Ni3Zn3Sn2 (Pm)

Ni3Zn3Sn2 was built from Pt3Zn3Sn2 (Pm; itself made from Ag3Sn by substitution) by replacing Pt by Ni.

How was it computed?
The geometry is from PBEsol (VASP, 450 eV cutoff) under symmetry constraints. Values from the machine-learned potential PET-OMat-S follow a separate relaxation.

Computing times, on virtual CPUs of a shared server
Method | k-points | One run
PBEsol (VASP) | 6×9×7 | 3.7 min on 2 CPUs
PET-OMat-S | n/a | under 1 s on 1 CPU
One run is the wall time to compute the 8-atom cell from scratch, at fixed geometry with those k-points, plus any analysis of its bands, orbitals and charges, which differs between methods.

The density of states is a broadened average over interpolated bands, and can be 20% or more from the value at the Fermi level itself. The properties listed below are for a state with no moment on Ni.

Where are the atoms?
The crystal is monoclinic (Pm). Its primitive cell in extended XYZ format, in Å:
8
Lattice="0 -0.0739 -5.4639 4.0903 0 0 0 -5.1768 0.0299" pbc="T T T"
Zn 0 -3.941 -0.502
Zn 0 -1.323 -0.849
Zn 2.045 -1.411 -4.855
Sn 0 -5.153 -3.285
Sn 2.045 -2.643 -2.267
Ni 2.045 -5.137 -1.479
Ni 0 -2.526 -4.015
Ni 2.045 -4.045 -4.455

What does the calculation predict?
Property | Method and value
Formation energy (eV/atom) | PBEsol gives −0.154, PET-OMat-S gives −0.122
Volume per atom (Å³) | PBEsol gives 14.46, PET-OMat-S gives 15.12
Bulk modulus (GPa) | PET-OMat-S gives 96
Density of states at E_F (states/eV per atom) | PBEsol gives 0.41

It has no band gap in PBEsol, and the states at the Fermi level are mainly Ni d.

What is known of its stability?
At 0 K, PET-OMat-S finds no imaginary vibration in a supercell of 64 atoms.